Relaxed structures: CsCdBr3

In CsCdBr3, a fraction x of the Cd atoms was replaced by Mg. Every composition used one cell of 10 atoms with 2 of these sites, and the atoms and the lattice relaxed.

CsCdBr3 (P63/mmc), relaxed in PBE (SIESTA):
{"group": "P6_3/mmc", "cell": {"a": 7.816, "c": 6.911}, "sites": [["Br", "6h", 0.1651, 0.3301, 0.25], ["Cd", "2a", 0, 0, 0], ["Cs", "2d", "1/3", "2/3", 0.75]]}

Cs2MgCdBr6 (P-3m1), relaxed in PBE (SIESTA):
{"group": "P-3m1", "cell": {"a": 7.783, "c": 6.781}, "sites": [["Br", "6i", 0.1624, 0.3248, 0.2399], ["Cd", "1b", 0, 0, 0.5], ["Cs", "2d", "1/3", "2/3", 0.7492], ["Mg", "1a", 0, 0, 0]]}

CsMgBr3 (P63/mmc), relaxed in PBE (SIESTA):
{"group": "P6_3/mmc", "cell": {"a": 7.751, "c": 6.64}, "sites": [["Br", "6h", 0.1597, 0.3194, 0.25], ["Cs", "2d", "1/3", "2/3", 0.75], ["Mg", "2a", 0, 0, 0]]}
